Orthorhombic Mn2MoWPt2Ni2 from first principles

This crystal was built from VMoPtNi (Pmmm) by replacing V by Mn, then replacing 50% of the Mo by W in an ordered pattern.

Method
Structure relaxed by PBEsol in the program VASP. Relaxed separately: the machine-learned potential PET-OMat-S.

Computing times, on virtual CPUs of a shared Intel Xeon server
Method | k-points | One run
PBEsol (VASP) | 10×10×10 | not given
r2SCAN (GPAW) | 10×10×10 | 23 min on 8 CPUs
PET-OMat-S | n/a | under 1 s on 1 CPU
PBEsol+DMFT (w2dynamics) | 8×8×8 | not given
One run is the wall time to compute the 8-atom cell from scratch, at fixed geometry with those k-points, plus any analysis of its bands, orbitals and charges, which differs between methods. DMFT's k-points and times are for primitive cells, which can have fewer atoms, and one run covers its bands and all the iterations of its loop.

The formation energy's elemental references include antiferromagnetic fcc Mn. Bulk Mn2MoWPt2Ni2 was computed with parallel spins. At its relaxed geometry under PBEsol, one antiparallel start ends about 30 meV per magnetic atom higher, and no other order was tried.

Structure
{"space_group": "Fmmm (No. 69)", "abc_angstrom": [7.107, 7.434, 7.809], "angles": [90, 90, 90], "sites": [["Mn", "8e", 0.25, 0.25, 0], ["Ni", "8d", 0.25, 0, 0.25], ["W", "4b", 0, 0, 0.5], ["Mo", "4a", 0, 0, 0], ["Pt", "8c", 0, 0.25, 0.25]]}

Stability
At 0 K, PET-OMat-S finds it unstable, with imaginary vibration at the zone centre (down to 40i cm⁻¹).

Properties
Formation energy (eV/atom): PET-OMat-S gives −0.156
Volume per atom (Å³): PET-OMat-S gives 13.38
Bulk modulus (GPa): PET-OMat-S gives 189

Dynamical mean-field theory (PBEsol+DMFT in w2dynamics; U = 6 eV and J = 0.76 eV on Mn d; U = 3.2 eV and J = 0.53 eV on Mo d; U = 8.5 eV and J = 0.93 eV on Ni d) describes the paramagnet at 600 K. Such results depend on U and J. The paramagnet is a metal whose quasiparticles are damped, so its mass enhancement is rough. It has a mass enhancement of 2.1 and unscreened d moments of up to 1.3 μB.